Relaxed structures: Ru5RhAl6

In Ru5RhAl6, every Rh atom was replaced by Co, Ni or Cu. Each began in the structure of Ru5RhAl6, and the atoms and the lattice relaxed within its symmetry.

Ru5RhAl6 (Cmmm), relaxed in PBEsol (Quantum ESPRESSO):
{"group": "Cmmm", "cell": {"a": 4.206, "b": 12.618, "c": 5.948}, "sites": [["Al", "4l", 0, 0.5, 0.2502], ["Al", "8n", 0, 0.1675, 0.2499], ["Rh", "2d", 0, 0, 0.5], ["Ru", "2a", 0, 0, 0], ["Ru", "4i", 0, 0.3342, 0], ["Ru", "4j", 0, 0.3337, 0.5]]}

Ru5RhAl6 (Cmmm), relaxed in vdW-DF3-opt1 (Quantum ESPRESSO):
{"group": "Cmmm", "cell": {"a": 4.215, "b": 12.646, "c": 5.965}, "sites": [["Al", "4l", 0, 0.5, 0.2501], ["Al", "8n", 0, 0.1676, 0.2499], ["Rh", "2d", 0, 0, 0.5], ["Ru", "2a", 0, 0, 0], ["Ru", "4i", 0, 0.3342, 0], ["Ru", "4j", 0, 0.3338, 0.5]]}

Ru5CoAl6 (Cmmm), relaxed in r2SCAN (VASP):
{"group": "Cmmm", "cell": {"a": 4.181, "b": 12.542, "c": 5.941}, "sites": [["Al", "4l", 0, 0.5, 0.2551], ["Al", "8n", 0, 0.1655, 0.2536], ["Co", "2d", 0, 0, 0.5], ["Ru", "2a", 0, 0, 0], ["Ru", "4i", 0, 0.3339, 0], ["Ru", "4j", 0, 0.3354, 0.5]]}

Ru5CoAl6 (Cmmm), relaxed in PBEsol (Quantum ESPRESSO):
{"group": "Cmmm", "cell": {"a": 4.175, "b": 12.52, "c": 5.919}, "sites": [["Al", "4l", 0, 0.5, 0.2551], ["Al", "8n", 0, 0.1653, 0.2532], ["Co", "2d", 0, 0, 0.5], ["Ru", "2a", 0, 0, 0], ["Ru", "4i", 0, 0.334, 0], ["Ru", "4j", 0, 0.3349, 0.5]]}

Ru5CoAl6 (Cmmm), relaxed in vdW-DF3-opt1 (Quantum ESPRESSO):
{"group": "Cmmm", "cell": {"a": 4.182, "b": 12.544, "c": 5.935}, "sites": [["Al", "4l", 0, 0.5, 0.2552], ["Al", "8n", 0, 0.1653, 0.2534], ["Co", "2d", 0, 0, 0.5], ["Ru", "2a", 0, 0, 0], ["Ru", "4i", 0, 0.3339, 0], ["Ru", "4j", 0, 0.3351, 0.5]]}

Ru5NiAl6 (Cmmm), relaxed in PBEsol (Quantum ESPRESSO):
{"group": "Cmmm", "cell": {"a": 4.173, "b": 12.514, "c": 5.951}, "sites": [["Al", "4l", 0, 0.5, 0.2512], ["Al", "8n", 0, 0.1675, 0.2502], ["Ni", "2d", 0, 0, 0.5], ["Ru", "2a", 0, 0, 0], ["Ru", "4i", 0, 0.3353, 0], ["Ru", "4j", 0, 0.3362, 0.5]]}

Ru5NiAl6 (Cmmm), relaxed in vdW-DF3-opt1 (Quantum ESPRESSO):
{"group": "Cmmm", "cell": {"a": 4.181, "b": 12.538, "c": 5.968}, "sites": [["Al", "4l", 0, 0.5, 0.2511], ["Al", "8n", 0, 0.1675, 0.2503], ["Ni", "2d", 0, 0, 0.5], ["Ru", "2a", 0, 0, 0], ["Ru", "4i", 0, 0.3352, 0], ["Ru", "4j", 0, 0.3365, 0.5]]}

Ru5CuAl6 (Cmmm), relaxed in r2SCAN (VASP):
{"group": "Cmmm", "cell": {"a": 4.183, "b": 12.556, "c": 6.03}, "sites": [["Al", "4l", 0, 0.5, 0.2428], ["Al", "8n", 0, 0.1703, 0.2459], ["Cu", "2d", 0, 0, 0.5], ["Ru", "2a", 0, 0, 0], ["Ru", "4i", 0, 0.336, 0], ["Ru", "4j", 0, 0.3387, 0.5]]}

Ru5CuAl6 (Cmmm), relaxed in PBEsol (Quantum ESPRESSO):
{"group": "Cmmm", "cell": {"a": 4.172, "b": 12.523, "c": 6.019}, "sites": [["Al", "4l", 0, 0.5, 0.2442], ["Al", "8n", 0, 0.1701, 0.2463], ["Cu", "2d", 0, 0, 0.5], ["Ru", "2a", 0, 0, 0], ["Ru", "4i", 0, 0.3363, 0], ["Ru", "4j", 0, 0.3383, 0.5]]}

Ru5CuAl6 (Cmmm), relaxed in vdW-DF3-opt1 (Quantum ESPRESSO):
{"group": "Cmmm", "cell": {"a": 4.18, "b": 12.552, "c": 6.034}, "sites": [["Al", "4l", 0, 0.5, 0.2438], ["Al", "8n", 0, 0.1701, 0.2463], ["Cu", "2d", 0, 0, 0.5], ["Ru", "2a", 0, 0, 0], ["Ru", "4i", 0, 0.3361, 0], ["Ru", "4j", 0, 0.3386, 0.5]]}
